Computed properties of CrNbCN (P4/mmm)

CrNbCN was derived from TiNbCN (P4/mmm; itself made from TiNbN2 by substitution) by replacing Ti by Cr.

Method
PBE: plane-wave DFT (Quantum ESPRESSO), gave the structure
MACE-MPA-0: machine-learned potential, relaxed for itself

Computing times, on virtual CPUs of a shared server
Method | k-points | One run
PBE (Quantum ESPRESSO) | 13×13×9 | 3.3 min on 2 CPUs
MACE-MPA-0 | n/a | under 1 s on 1 CPU
One run is the wall time to compute the 4-atom cell from scratch, at fixed geometry with those k-points, plus any analysis of its bands, orbitals and charges, which differs between methods.

The formation energy's elemental references include diamond-cubic C. The plasma energy is the unscreened one, from the bands' slopes on the Fermi surface, which was sampled on a fine grid of its own, and not on the k-mesh. It is not the plasmon's energy, which is shifted by transitions between bands. Among metals that have been measured, Drude fits to optical data mostly come within 10% of such values for simple and noble metals. They are up to about 40% lower for transition metals and their compounds, and lower still for strongly correlated ones. The mean over directions is a root mean square. Bulk CrNbCN was computed with parallel spins. At its relaxed geometry under PBE, the lower of two antiparallel starts ends about 70 meV per magnetic atom lower, so the moment, gap and stability given are not the ground state's.

Structure
{"space_group": "P4/mmm (No. 123)", "abc_angstrom": [3.099, 3.099, 4.261], "angles": [90, 90, 90], "sites": [["C", "1b", 0, 0, 0.5], ["N", "1c", 0.5, 0.5, 0], ["Cr", "1a", 0, 0, 0], ["Nb", "1d", 0.5, 0.5, 0.5]]}

Properties
Property | Method and value
Formation energy (eV/atom) | PBE gives −0.479, MACE-MPA-0 gives −0.449
Spin moment per atom (μB) | PBE gives 0.63
Volume per atom (Å³) | PBE gives 10.23, MACE-MPA-0 gives 9.97
Drude plasma energy (mean over directions), in eV | PBE gives 5.55

It has no band gap in PBE, and the states at the Fermi level are mainly Cr d and Nb d.

Stability
At 0 K, MACE-MPA-0 finds it unstable, with imaginary vibration at the zone centre (down to 133i cm⁻¹).